Relaxed structures: Cr3Ni

Biaxial strain was applied to Cr3Ni in the (001) plane. Positive strain is tensile. The atoms and the rest of the lattice relaxed, so that the only stress is the imposed one.

Cr3Ni (Pm-3n), relaxed in AM05 (Quantum ESPRESSO):
{"group": "Pm-3n", "cell": {"a": 4.436}, "sites": [["Cr", "6c", 0, 0.5, 0.25], ["Ni", "2a", 0, 0, 0]]}

Cr3Ni (Pm-3n), relaxed in MS-PBEl (VASP):
{"group": "Pm-3n", "cell": {"a": 4.442}, "sites": [["Cr", "6c", 0, 0.5, 0.25], ["Ni", "2a", 0, 0, 0]]}

Cr3Ni (Pm-3n), relaxed in r2SCAN+rVV10 (VASP):
{"group": "Pm-3n", "cell": {"a": 4.438}, "sites": [["Cr", "6c", 0, 0.5, 0.25], ["Ni", "2a", 0, 0, 0]]}

Cr3Ni (Pm-3n), relaxed in LDA (SIESTA):
{"group": "Pm-3n", "cell": {"a": 4.403}, "sites": [["Cr", "6c", 0, 0.5, 0.25], ["Ni", "2a", 0, 0, 0]]}

Cr3Ni (Pm-3n), -1% biaxial strain in the (001) plane, relaxed in r2SCAN (VASP):
{"group": "P4_2/mmc", "cell": {"a": 4.403, "c": 4.477}, "sites": [["Cr", "2e", 0, 0, 0.25], ["Cr", "4k", 0.2482, 0.5, 0.5], ["Ni", "2c", 0, 0.5, 0]]}

Cr3Ni (Pm-3n), -1% biaxial strain in the (001) plane, relaxed in PBEsol (VASP):
{"group": "P4_2/mmc", "cell": {"a": 4.396, "c": 4.468}, "sites": [["Cr", "2e", 0, 0, 0.25], ["Cr", "4k", 0.2489, 0.5, 0.5], ["Ni", "2c", 0, 0.5, 0]]}

Cr3Ni (Pm-3n), -0.5% biaxial strain in the (001) plane, relaxed in r2SCAN (VASP):
{"group": "P4_2/mmc", "cell": {"a": 4.425, "c": 4.462}, "sites": [["Cr", "2e", 0, 0, 0.25], ["Cr", "4k", 0.2492, 0.5, 0.5], ["Ni", "2c", 0, 0.5, 0]]}

Cr3Ni (Pm-3n), -0.5% biaxial strain in the (001) plane, relaxed in PBEsol (VASP):
{"group": "P4_2/mmc", "cell": {"a": 4.418, "c": 4.454}, "sites": [["Cr", "2e", 0, 0, 0.25], ["Cr", "4k", 0.2494, 0.5, 0.5], ["Ni", "2c", 0, 0.5, 0]]}

Cr3Ni (Pm-3n), +0.5% biaxial strain in the (001) plane, relaxed in r2SCAN (VASP):
{"group": "P4_2/mmc", "cell": {"a": 4.47, "c": 4.433}, "sites": [["Cr", "2e", 0, 0, 0.25], ["Cr", "4k", 0.2508, 0.5, 0.5], ["Ni", "2c", 0, 0.5, 0]]}

Cr3Ni (Pm-3n), +0.5% biaxial strain in the (001) plane, relaxed in PBEsol (VASP):
{"group": "P4_2/mmc", "cell": {"a": 4.462, "c": 4.427}, "sites": [["Cr", "2e", 0, 0, 0.25], ["Cr", "4k", 0.2506, 0.5, 0.5], ["Ni", "2c", 0, 0.5, 0]]}

Cr3Ni (Pm-3n), +1% biaxial strain in the (001) plane, relaxed in r2SCAN (VASP):
{"group": "P4_2/mmc", "cell": {"a": 4.492, "c": 4.419}, "sites": [["Cr", "2e", 0, 0, 0.25], ["Cr", "4k", 0.2518, 0.5, 0.5], ["Ni", "2c", 0, 0.5, 0]]}

Cr3Ni (Pm-3n), +1% biaxial strain in the (001) plane, relaxed in PBEsol (VASP):
{"group": "P4_2/mmc", "cell": {"a": 4.484, "c": 4.414}, "sites": [["Cr", "2e", 0, 0, 0.25], ["Cr", "4k", 0.2512, 0.5, 0.5], ["Ni", "2c", 0, 0.5, 0]]}

Cr3Ni (Pm-3n), +1% biaxial strain in the (001) plane, relaxed in AM05 (Quantum ESPRESSO):
{"group": "P4_2/mmc", "cell": {"a": 4.48, "c": 4.411}, "sites": [["Cr", "2e", 0, 0, 0.25], ["Cr", "4k", 0.2512, 0.5, 0.5], ["Ni", "2c", 0, 0.5, 0]]}

Cr3Ni (Pm-3n), +1% biaxial strain in the (001) plane, relaxed in MS-PBEl (VASP):
{"group": "P4_2/mmc", "cell": {"a": 4.486, "c": 4.415}, "sites": [["Cr", "2e", 0, 0, 0.25], ["Cr", "4k", 0.2516, 0.5, 0.5], ["Ni", "2c", 0, 0.5, 0]]}

Cr3Ni (Pm-3n), +1% biaxial strain in the (001) plane, relaxed in r2SCAN+rVV10 (VASP):
{"group": "P4_2/mmc", "cell": {"a": 4.483, "c": 4.411}, "sites": [["Cr", "2e", 0, 0, 0.25], ["Cr", "4k", 0.2516, 0.5, 0.5], ["Ni", "2c", 0, 0.5, 0]]}

Cr3Ni (Pm-3n), +1% biaxial strain in the (001) plane, relaxed in LDA (SIESTA):
{"group": "P4_2/mmc", "cell": {"a": 4.447, "c": 4.376}, "sites": [["Cr", "2e", 0, 0, 0.25], ["Cr", "4k", 0.2511, 0.5, 0.5], ["Ni", "2c", 0, 0.5, 0]]}

Cr3Ni (Pm-3n), +1% biaxial strain in the (001) plane, other dimensions held, relaxed in r2SCAN (VASP):
{"group": "P4_2/mmc", "cell": {"a": 4.492, "c": 4.448}, "sites": [["Cr", "2e", 0, 0, 0.25], ["Cr", "4k", 0.251, 0.5, 0.5], ["Ni", "2c", 0, 0.5, 0]]}

Cr3Ni (Pm-3n), +1% biaxial strain in the (001) plane, other dimensions held, relaxed in PBEsol (VASP):
{"group": "P4_2/mmc", "cell": {"a": 4.484, "c": 4.44}, "sites": [["Cr", "2e", 0, 0, 0.25], ["Cr", "4k", 0.2508, 0.5, 0.5], ["Ni", "2c", 0, 0.5, 0]]}
